Relaxed structures: CoPdNi

Films of CoPdNi were cut with (001) or (100) faces. Each has the bulk's composition, and bare surfaces. Indices refer to the conventional cell of the ordered crystal (C2/m). The in-plane lattice was held at the bulk's, and all atoms relaxed.

The (001) surface of CoPdNi (C2/m), 10.1 Å film, spin-polarized, relaxed in r2SCAN:
12
Lattice="2.6047 0 0 -1.3024 5.537 0 0 0 22.2448" pbc="T T F"
Pd 1.302 1.029 6.554
Co 1.302 4.542 7.482
Ni 0 2.565 8.171
Ni 1.302 0.456 8.989
Co 1.302 3.962 9.68
Pd 0 1.992 10.731
Pd 0 5.252 11.514
Co 1.302 3.282 12.565
Ni 0 1.252 13.256
Ni 0 4.68 14.074
Co 1.302 2.702 14.762
Pd 0 0.678 15.691

The (001) surface of CoPdNi (C2/m), 10.1 Å film, spin-polarized, relaxed in PBEsol:
12
Lattice="2.5953 0 0 -1.2976 5.4783 0 0 0 22.2448" pbc="T T F"
Pd 1.298 1.033 6.587
Co 1.298 4.49 7.494
Ni 0 2.562 8.186
Ni 1.298 0.422 9
Co 1.298 3.938 9.714
Pd 0 1.965 10.708
Pd 0 5.203 11.537
Co 1.298 3.23 12.531
Ni 0 1.267 13.244
Ni 0 4.606 14.059
Co 1.298 2.678 14.751
Pd 0 0.657 15.658
